Relaxed structures: Ga2O3

In Ga2O3, one O atom in 18 (site 3 of 3) was replaced by N or F. All runs used one cell of 30 atoms, in which the atoms and the lattice relaxed.

Ga2O3 (C2/m), relaxed in r2SCAN+D3(BJ):
{"group": "C2/m", "cell": {"a": 12.212, "b": 3.032, "c": 5.796, "beta": 103.81}, "sites": [["Ga", "4i", 0.0908, 0, 0.795], ["Ga", "4i", 0.1588, 0.5, 0.3144], ["O", "4i", 0.0037, 0.5, 0.7443], ["O", "4i", 0.1651, 0, 0.1091], ["O", "4i", 0.1731, 0, 0.5628]]}

N substituting for O (site 3 of 3) in Ga2O3 (C2/m), 1 in 18, spin-polarized, relaxed in r2SCAN:
30
Lattice="-1.3714 -3.0439 5.6569 -4.7732 -1.5228 -5.6723 6.1449 -4.5671 0.0144" pbc="T T T"
O 0.98 -4.574 -4.203
Ga -3.233 -3.069 -3.892
O -1.345 -3.052 -3.19
O -3.409 -4.566 -2.508
O 2.738 -6.091 -2.42
Ga -1.511 -4.569 -1.786
Ga -1.534 -1.525 -1.773
O 0.382 -7.599 -1.478
O 0.394 -4.57 -1.449
Ga -4.768 -4.565 -1.236
Ga 1.381 -3.045 -1.158
Ga 1.389 -6.091 -1.143
O -1.874 -6.078 -0.609
O 4.293 -4.563 -0.598
O -1.87 -3.06 -0.61
O 1.862 -6.071 0.629
N -4.329 -4.563 0.594
O 1.869 -3.066 0.608
Ga -1.373 -6.092 1.163
Ga 4.749 -4.567 1.181
Ga -1.379 -3.041 1.162
O -0.39 -1.517 1.442
O -0.391 -4.565 1.45
Ga 1.535 -7.591 1.801
Ga 1.526 -4.565 1.775
O 3.413 -4.564 2.485
O -2.718 -3.041 2.468
O 1.361 -6.088 3.201
Ga 3.247 -6.084 3.897
O -0.99 -4.576 4.177

N substituting for O (site 3 of 3) in Ga2O3 (C2/m), 1 in 18, spin-polarized, relaxed in PBEsol:
30
Lattice="-1.3671 -3.0515 5.6582 -4.7882 -1.5267 -5.681 6.1556 -4.5788 0.0216" pbc="T T T"
O 0.977 -4.586 -4.204
Ga -3.24 -3.073 -3.902
O -1.349 -3.059 -3.188
O -3.418 -4.576 -2.517
O 2.74 -6.107 -2.423
Ga -1.518 -4.581 -1.789
Ga -1.539 -1.528 -1.776
O 0.381 -7.618 -1.478
O 0.392 -4.582 -1.448
Ga -4.777 -4.576 -1.233
Ga 1.381 -3.053 -1.156
Ga 1.389 -6.107 -1.14
O -1.892 -6.093 -0.612
O 4.288 -4.575 -0.595
O -1.888 -3.068 -0.613
O 1.878 -6.087 0.633
N -4.327 -4.575 0.593
O 1.885 -3.074 0.611
Ga -1.373 -6.107 1.16
Ga 4.76 -4.579 1.184
Ga -1.378 -3.05 1.159
O -0.389 -4.577 1.448
O -0.389 -1.521 1.442
Ga 1.543 -7.614 1.799
Ga 1.531 -4.576 1.778
O 3.422 -4.576 2.495
O -2.717 -3.049 2.472
O 1.367 -6.104 3.199
Ga 3.256 -6.1 3.902
O -0.987 -4.587 4.178

N substituting for O (site 3 of 3) in Ga2O3 (C2/m), 1 in 18, spin-polarized, relaxed in r2SCAN+D3(BJ):
30
Lattice="-1.3665 -3.0367 5.6437 -4.7579 -1.5191 -5.6594 6.1246 -4.5562 0.0148" pbc="T T T"
O 0.979 -4.563 -4.196
Ga -3.221 -3.061 -3.884
O -1.338 -3.044 -3.179
O -3.4 -4.555 -2.505
O 2.727 -6.077 -2.419
Ga -1.508 -4.558 -1.78
Ga -1.531 -1.521 -1.769
O 0.379 -7.58 -1.473
O 0.391 -4.559 -1.443
Ga -4.752 -4.554 -1.233
Ga 1.379 -3.037 -1.154
Ga 1.386 -6.077 -1.139
O -1.878 -6.063 -0.606
O 4.269 -4.552 -0.595
O -1.875 -3.053 -0.608
O 1.867 -6.057 0.628
N -4.309 -4.552 0.591
O 1.875 -3.058 0.606
Ga -1.37 -6.078 1.16
Ga 4.731 -4.556 1.178
Ga -1.376 -3.034 1.158
O -0.387 -4.554 1.444
O -0.387 -1.514 1.436
Ga 1.532 -7.573 1.797
Ga 1.523 -4.554 1.771
O 3.404 -4.553 2.483
O -2.706 -3.034 2.466
O 1.355 -6.073 3.191
Ga 3.234 -6.069 3.89
O -0.988 -4.565 4.169

F substituting for O (site 3 of 3) in Ga2O3 (C2/m), 1 in 18, relaxed in r2SCAN:
30
Lattice="-1.3991 -3.068 5.7004 -4.763 -1.5339 -5.6895 6.1588 -4.5974 -0.0091" pbc="T T T"
O 1.019 -4.613 -4.268
Ga -3.271 -3.156 -3.797
O -1.362 -3.054 -3.227
O 2.731 -6.135 -2.55
O -3.4 -4.623 -2.475
Ga -1.48 -4.612 -1.771
Ga -1.527 -1.538 -1.801
O 0.401 -7.653 -1.457
O 0.433 -4.599 -1.463
Ga -4.831 -4.609 -1.316
Ga 1.422 -6.133 -1.156
Ga 1.402 -3.062 -1.133
O -1.851 -6.118 -0.604
O 4.299 -4.602 -0.64
O -1.872 -3.074 -0.639
F -4.281 -4.614 0.531
O 1.857 -6.148 0.64
O 1.871 -3.051 0.641
Ga -1.386 -6.131 1.183
Ga 4.751 -4.604 1.16
Ga -1.415 -3.063 1.15
O -0.385 -1.534 1.447
O -0.4 -4.587 1.476
Ga 1.534 -4.6 1.768
Ga 1.474 -7.564 1.922
O 3.418 -4.598 2.491
O -2.768 -3.084 2.471
O 1.343 -6.105 3.245
Ga 3.239 -6.112 3.934
O -1.014 -4.617 4.263

F substituting for O (site 3 of 3) in Ga2O3 (C2/m), 1 in 18, relaxed in PBEsol:
30
Lattice="-1.3948 -3.0766 5.7019 -4.7826 -1.5375 -5.6991 6.1736 -4.609 -0.0001" pbc="T T T"
O 1.017 -4.625 -4.273
Ga -3.285 -3.164 -3.801
O -1.371 -3.063 -3.227
O 2.734 -6.151 -2.55
O -3.411 -4.638 -2.481
Ga -1.486 -4.623 -1.774
Ga -1.535 -1.542 -1.804
O 0.397 -7.671 -1.456
O 0.433 -4.61 -1.463
Ga -4.852 -4.621 -1.324
Ga 1.421 -6.148 -1.151
Ga 1.402 -3.07 -1.127
O -1.866 -6.134 -0.607
O 4.297 -4.614 -0.635
O -1.888 -3.081 -0.643
F -4.283 -4.624 0.525
O 1.875 -6.164 0.645
O 1.89 -3.059 0.647
Ga -1.414 -3.071 1.147
Ga -1.384 -6.148 1.18
Ga 4.766 -4.616 1.166
O -0.383 -1.538 1.446
O -0.398 -4.599 1.477
Ga 1.542 -4.612 1.772
Ga 1.481 -7.585 1.925
O 3.43 -4.61 2.501
O -2.771 -3.091 2.473
O 1.351 -6.117 3.247
Ga 3.249 -6.128 3.94
O -1.014 -4.631 4.266

F substituting for O (site 3 of 3) in Ga2O3 (C2/m), 1 in 18, relaxed in r2SCAN+D3(BJ):
30
Lattice="-1.3956 -3.059 5.6876 -4.7455 -1.5308 -5.6762 6.1385 -4.5861 -0.0115" pbc="T T T"
O 1.015 -4.6 -4.259
Ga -3.257 -3.147 -3.791
O -1.355 -3.046 -3.216
O 2.721 -6.121 -2.55
O -3.388 -4.613 -2.474
Ga -1.476 -4.6 -1.767
Ga -1.524 -1.534 -1.797
O 0.399 -7.635 -1.45
O 0.431 -4.588 -1.457
Ga -4.811 -4.599 -1.312
Ga 1.423 -6.119 -1.155
Ga 1.401 -3.056 -1.131
O -1.856 -6.102 -0.602
O 4.273 -4.591 -0.64
O -1.878 -3.066 -0.638
F -4.257 -4.602 0.531
O 1.862 -6.133 0.636
O 1.877 -3.042 0.638
Ga -1.413 -3.054 1.145
Ga -1.384 -6.114 1.179
Ga 4.732 -4.591 1.154
O -0.383 -1.529 1.44
O -0.397 -4.574 1.47
Ga 1.531 -4.588 1.762
Ga 1.471 -7.546 1.913
O 3.409 -4.587 2.488
O -2.757 -3.075 2.469
O 1.337 -6.087 3.232
Ga 3.225 -6.096 3.924
O -1.013 -4.605 4.256
